Relaxed structures: InTe2

Biaxial strain was applied to InTe2 in the (10-10) plane. Positive strain is tensile. The atoms and the rest of the lattice relaxed, so that the only stress is the imposed one.

InTe2 (P-3m1), relaxed in r2SCAN (our DFT code):
{"group": "P-3m1", "cell": {"a": 4.346, "c": 5.622}, "sites": [["In", "1a", 0, 0, 0], ["Te", "2d", "1/3", "2/3", 0.292]]}

InTe2 (P-3m1), relaxed in LDA (our DFT code):
{"group": "P-3m1", "cell": {"a": 4.284, "c": 5.407}, "sites": [["In", "1a", 0, 0, 0], ["Te", "2d", "1/3", "2/3", 0.3007]]}

InTe2 (P-3m1), -1% biaxial strain in the (10-10) plane, relaxed in r2SCAN (our DFT code):
{"group": "C2/m", "cell": {"a": 7.599, "b": 4.303, "c": 5.567, "beta": 90.25}, "sites": [["In", "2a", 0, 0, 0], ["Te", "4i", 0.167, 0.5, 0.7068]]}

InTe2 (P-3m1), -1% biaxial strain in the (10-10) plane, relaxed in PBEsol (VASP):
{"group": "C2/m", "cell": {"a": 7.568, "b": 4.277, "c": 5.402, "beta": 90.45}, "sites": [["In", "2a", 0, 0, 0], ["Te", "4i", 0.167, 0.5, 0.6987]]}

InTe2 (P-3m1), -1% biaxial strain in the (10-10) plane, relaxed in LDA (our DFT code):
{"group": "C2/m", "cell": {"a": 7.505, "b": 4.24, "c": 5.355, "beta": 90.46}, "sites": [["In", "2a", 0, 0, 0], ["Te", "4i", 0.167, 0.5, 0.6987]]}

InTe2 (P-3m1), -0.5% biaxial strain in the (10-10) plane, relaxed in r2SCAN (our DFT code):
{"group": "C2/m", "cell": {"a": 7.563, "b": 4.324, "c": 5.595, "beta": 90.12}, "sites": [["In", "2a", 0, 0, 0], ["Te", "4i", 0.1668, 0.5, 0.7074]]}

InTe2 (P-3m1), -0.5% biaxial strain in the (10-10) plane, relaxed in PBEsol (VASP):
{"group": "C2/m", "cell": {"a": 7.525, "b": 4.299, "c": 5.429, "beta": 90.21}, "sites": [["In", "2a", 0, 0, 0], ["Te", "4i", 0.1669, 0.5, 0.699]]}

InTe2 (P-3m1), -0.5% biaxial strain in the (10-10) plane, relaxed in LDA (our DFT code):
{"group": "C2/m", "cell": {"a": 7.462, "b": 4.262, "c": 5.382, "beta": 90.23}, "sites": [["In", "2a", 0, 0, 0], ["Te", "4i", 0.1668, 0.5, 0.699]]}

InTe2 (P-3m1), +0.5% biaxial strain in the (10-10) plane, relaxed in r2SCAN (our DFT code):
{"group": "C2/m", "cell": {"a": 7.494, "b": 4.368, "c": 5.651, "beta": 90.05}, "sites": [["In", "2a", 0, 0, 0], ["Te", "4i", 0.1663, 0.5, 0.2913]]}

InTe2 (P-3m1), +0.5% biaxial strain in the (10-10) plane, relaxed in PBEsol (VASP):
{"group": "C2/m", "cell": {"a": 7.44, "b": 4.342, "c": 5.484, "beta": 90.19}, "sites": [["In", "2a", 0, 0, 0], ["Te", "4i", 0.1665, 0.5, 0.3003]]}

InTe2 (P-3m1), +0.5% biaxial strain in the (10-10) plane, relaxed in LDA (our DFT code):
{"group": "C2/m", "cell": {"a": 7.375, "b": 4.304, "c": 5.436, "beta": 90.21}, "sites": [["In", "2a", 0, 0, 0], ["Te", "4i", 0.1665, 0.5, 0.3004]]}

InTe2 (P-3m1), +1% biaxial strain in the (10-10) plane, relaxed in r2SCAN (our DFT code):
{"group": "C2/m", "cell": {"a": 7.46, "b": 4.389, "c": 5.679, "beta": 90.23}, "sites": [["In", "2a", 0, 0, 0], ["Te", "4i", 0.1664, 0.5, 0.2906]]}

InTe2 (P-3m1), +1% biaxial strain in the (10-10) plane, relaxed in PBEsol (VASP):
{"group": "C2/m", "cell": {"a": 7.399, "b": 4.363, "c": 5.511, "beta": 90.39}, "sites": [["In", "2a", 0, 0, 0], ["Te", "4i", 0.1663, 0.5, 0.2999]]}

InTe2 (P-3m1), +1% biaxial strain in the (10-10) plane, relaxed in LDA (our DFT code):
{"group": "C2/m", "cell": {"a": 7.334, "b": 4.326, "c": 5.464, "beta": 90.43}, "sites": [["In", "2a", 0, 0, 0], ["Te", "4i", 0.1664, 0.5, 0.3]]}

InTe2 (P-3m1), +1% biaxial strain in the (10-10) plane, other dimensions held, relaxed in r2SCAN (our DFT code):
{"group": "C2/m", "cell": {"a": 7.528, "b": 4.389, "c": 5.679, "beta": 90.0}, "sites": [["In", "2a", 0, 0, 0], ["Te", "4i", 0.1661, 0.5, 0.2899]]}

InTe2 (P-3m1), +1% biaxial strain in the (10-10) plane, other dimensions held, relaxed in PBEsol (VASP):
{"group": "C2/m", "cell": {"a": 7.483, "b": 4.363, "c": 5.511, "beta": 90.0}, "sites": [["In", "2a", 0, 0, 0], ["Te", "4i", 0.1662, 0.5, 0.2993]]}

InTe2 (P-3m1), +1% biaxial strain in the (10-10) plane, other dimensions held, relaxed in LDA (our DFT code):
{"group": "C2/m", "cell": {"a": 7.418, "b": 4.326, "c": 5.464, "beta": 90.0}, "sites": [["In", "2a", 0, 0, 0], ["Te", "4i", 0.1662, 0.5, 0.2994]]}
